Relaxed structures: GeSi3O8

In GeSi3O8, every Si atom was replaced by Ti, Sn or Hf. Each began in the structure of GeSi3O8, and the atoms and the lattice relaxed within its symmetry.

GeTi3O8 (P3), relaxed in PBEsol (VASP):
{"group": "P3", "cell": {"a": 5.801, "c": 9.532}, "sites": [["Ge", "1b", "1/3", "2/3", 0.4381], ["O", "1b", "1/3", "2/3", 0.2556], ["O", "1c", "2/3", "1/3", 0.7468], ["O", "3d", 0.0005, 0.4569, 0.0011], ["O", "3d", 0.0063, 0.5141, 0.4982], ["Ti", "1b", "1/3", "2/3", 0.067], ["Ti", "1c", "2/3", "1/3", 0.5578], ["Ti", "1c", "2/3", "1/3", 0.9365]]}

GeSn3O8 (P3), unstable to distortion according to a learned potential, relaxed in PBEsol (VASP):
{"group": "P3", "cell": {"a": 5.513, "c": 10.059}, "sites": [["Ge", "1b", "1/3", "2/3", 0.4352], ["O", "1b", "1/3", "2/3", 0.2636], ["O", "1c", "2/3", "1/3", 0.7446], ["O", "3d", 0.0229, 0.6449, 0.4934], ["O", "3d", 0.3391, 0.0006, 0.0049], ["Sn", "1b", "1/3", "2/3", 0.0729], ["Sn", "1c", "2/3", "1/3", 0.554], ["Sn", "1c", "2/3", "1/3", 0.935]]}

GeHf3O8 (P3), relaxed in PBEsol (VASP):
{"group": "P3", "cell": {"a": 6.044, "c": 10.092}, "sites": [["Ge", "1b", "1/3", "2/3", 0.4378], ["Hf", "1b", "1/3", "2/3", 0.0743], ["Hf", "1c", "2/3", "1/3", 0.5518], ["Hf", "1c", "2/3", "1/3", 0.9348], ["O", "1b", "1/3", "2/3", 0.2654], ["O", "1c", "2/3", "1/3", 0.7425], ["O", "3d", 0.0005, 0.4307, 0.004], ["O", "3d", 0.018, 0.5093, 0.4938]]}
